Relaxed structures: AlBN2

The outermost plane of Al on both faces of a (010) film of AlBN2 was replaced by Sc, Ga or In. The film has 16 atoms in its cell. They relaxed, at the in-plane lattice that an earlier step gave it.

A (010) film of AlBN2, about 10 Å thick (on the ordered crystal's own axes), relaxed in PBE:
16
Lattice="4.5803 0 0 0 2.8368 0 0 0 21.2765" pbc="T T F"
N 1.896 1.418 6.546
Al 0.075 1.418 6.651
B 2.288 0 7.28
N 3.875 0 7.48
N 1.581 0 8.761
B 0.022 0 8.903
Al 2.246 1.418 9.726
N 4.139 1.418 9.68
N 1.849 1.418 11.596
Al 4.536 1.418 11.551
B 2.312 0 12.373
N 3.871 0 12.516
N 1.585 0 13.797
B 4.578 0 13.997
Al 2.366 1.418 14.625
N 4.186 1.418 14.73

A (010) film of AlBN2, about 10 Å thick (on the ordered crystal's own axes), with Sc for the outermost Al, relaxed in PBE:
16
Lattice="4.5803 0 0 0 2.8368 0 0 0 21.1841" pbc="T T F"
Sc 4.311 1.418 6.232
N 1.98 1.418 6.407
B 2.286 0 7.237
N 3.904 0 7.523
N 1.626 0 8.681
B 0.079 0 8.873
Al 2.309 1.418 9.655
N 4.207 1.418 9.665
Al 0.019 1.418 11.529
N 1.917 1.418 11.519
B 2.369 0 12.311
N 3.916 0 12.503
N 1.614 0 13.661
B 4.576 0 13.947
N 4.271 1.418 14.777
Sc 2.021 1.418 14.952

A (010) film of AlBN2, about 10 Å thick (on the ordered crystal's own axes), with Ga for the outermost Al, relaxed in PBE:
16
Lattice="4.5803 0 0 0 2.8368 0 0 0 21.1841" pbc="T T F"
Ga 0.082 1.418 6.515
N 1.952 1.418 6.492
B 2.296 0 7.249
N 3.853 0 7.462
N 1.568 0 8.707
B 0.011 0 8.857
N 4.128 1.418 9.638
Al 2.233 1.418 9.678
N 1.838 1.418 11.546
Al 4.523 1.418 11.507
B 2.301 0 12.327
N 3.858 0 12.477
N 1.563 0 13.722
B 0.006 0 13.935
Ga 2.372 1.418 14.669
N 4.242 1.418 14.692

A (010) film of AlBN2, about 10 Å thick (on the ordered crystal's own axes), with In for the outermost Al, relaxed in PBE:
16
Lattice="4.5803 0 0 0 2.8368 0 0 0 21.1841" pbc="T T F"
In 4.476 1.418 5.997
N 2.054 1.418 6.466
B 2.327 0 7.293
N 3.846 0 7.523
N 1.574 0 8.681
B 0.023 0 8.835
Al 2.253 1.418 9.667
N 4.15 1.418 9.654
N 1.86 1.418 11.53
Al 4.543 1.418 11.517
B 2.314 0 12.349
N 3.864 0 12.503
N 1.556 0 13.661
B 0.036 0 13.891
N 4.344 1.418 14.718
In 2.186 1.418 15.187
